Relaxed structures: Rh3Te4

Films of Rh3Te4 with (001) faces were cut to different thicknesses. Each has the bulk's composition, and bare surfaces. The in-plane lattice was held at the bulk's, and all atoms relaxed.

Rh3Te4 (C2/m), relaxed in PBEsol (Quantum ESPRESSO):
{"group": "C2/m", "cell": {"a": 12.705, "b": 4.023, "c": 6.851, "beta": 119.91}, "sites": [["Rh", "2a", 0, 0, 0], ["Rh", "4i", 0.2368, 0.5, 0.7213], ["Te", "4i", 0.1186, 0, 0.4565], ["Te", "4i", 0.135, 0.5, 0.9804]]}

The (001) surface of Rh3Te4 (C2/m), 5.9 Å film, relaxed in PBEsol (Quantum ESPRESSO):
7
Lattice="4.0229 0 0 -2.0115 6.3527 0 0 0 18.4037" pbc="T T F"
Te 0 3.394 6.589
Rh 0 5.722 7.714
Te 2.011 1.591 9.079
Rh 0 3.395 9.202
Te 2.011 5.199 9.325
Rh 0 1.068 10.689
Te 0 3.396 11.814

The (001) surface of Rh3Te4 (C2/m), 11.8 Å film, relaxed in PBEsol (Quantum ESPRESSO):
14
Lattice="4.0229 0 0 -2.0115 6.3527 0 0 0 24.3213" pbc="T T F"
Te 0 3.432 6.665
Rh 0 5.763 7.735
Te 2.011 1.685 8.997
Rh 0 3.388 9.314
Te 2.011 5.258 9.259
Rh 0 1.034 10.854
Te 0 3.494 11.961
Te 2.011 0.338 12.361
Rh 2.011 2.798 13.467
Rh 2.011 0.445 15.007
Te 2.011 4.927 15.062
Te 0 2.147 15.325
Rh 0 4.422 16.587
Te 2.011 0.4 17.656

The (001) surface of Rh3Te4 (C2/m), 17.8 Å film, relaxed in PBEsol (Quantum ESPRESSO):
21
Lattice="4.0229 0 0 -2.0115 6.3527 0 0 0 30.2389" pbc="T T F"
Te 0 3.453 6.643
Rh 0 5.773 7.731
Te 2.011 1.685 9.006
Rh 0 3.388 9.286
Te 2.011 5.269 9.258
Rh 0 1.054 10.859
Te 0 3.514 11.931
Te 2.011 0.404 12.405
Rh 2.011 2.86 13.453
Te 2.011 5.019 15.006
Rh 2.011 0.437 15.119
Te 0 2.208 15.233
Rh 0 4.368 16.786
Te 2.011 0.471 17.834
Te 2.011 3.713 18.308
Rh 2.011 6.173 19.38
Te 0 1.958 20.98
Rh 2.011 3.84 20.953
Te 0 5.543 21.233
Rh 2.011 1.454 22.507
Te 2.011 3.774 23.596
